Relaxed structures: Ga4PAs3

One point defect at a time was put into strained Ga4PAs3: P vacancy; Ga vacancy (site 2 of 4). The perfect cell has 32 atoms. Its lattice was held, and the atoms relaxed.

A neutral P vacancy in Ga4PAs3 (R3m), under -0.5% of biaxial strain in the (0001) plane ({111} on the underlying cubic axes), 32-atom cell, relaxed in PBE:
{"group": "R3m", "cell": {"a": 8.002, "c": 39.463}, "sites": [["As", "3a", 0, 0, 0.439], ["As", "3a", 0, 0, 0.686], ["As", "3a", 0, 0, 0.9366], ["As", "9b", 0, 0.5, 0.6878], ["As", "9b", 0.0128, 0.5064, 0.9349], ["As", "9b", 0.1675, 0.335, 0.7734], ["Ga", "3a", 0, 0, 0.2364], ["Ga", "3a", 0, 0, 0.5019], ["Ga", "3a", 0, 0, 0.7506], ["Ga", "3a", 0, 0, 0.9993], ["Ga", "9b", 0.0002, 0.5001, 0.7509], ["Ga", "9b", 0.0035, 0.5017, 0.9984], ["Ga", "9b", 0.0043, 0.5021, 0.2497], ["Ga", "9b", 0.0087, 0.5043, 0.5035], ["P", "9b", 0.0022, 0.5011, 0.1889]]}

A neutral Ga vacancy (site 2 of 4) in Ga4PAs3 (R3m), under -0.5% of biaxial strain in the (0001) plane ({111} on the underlying cubic axes), 32-atom cell, relaxed in PBE:
{"group": "R3m", "cell": {"a": 8.002, "c": 39.463}, "sites": [["As", "3a", 0, 0, 0.1944], ["As", "3a", 0, 0, 0.4367], ["As", "3a", 0, 0, 0.9381], ["As", "9b", 0.027, 0.5135, 0.937], ["As", "9b", 0.1671, 0.3342, 0.7702], ["As", "9b", 0.1677, 0.3355, 0.5213], ["Ga", "3a", 0, 0, 0.0012], ["Ga", "3a", 0, 0, 0.4999], ["Ga", "3a", 0, 0, 0.7476], ["Ga", "9b", 0, 0.5, 0.7475], ["Ga", "9b", 0.0006, 0.5003, 0], ["Ga", "9b", 0.0065, 0.5032, 0.2514], ["Ga", "9b", 0.1726, 0.3452, 0.8337], ["P", "3a", 0, 0, 0.6868], ["P", "9b", 0.1669, 0.3338, 0.0204]]}
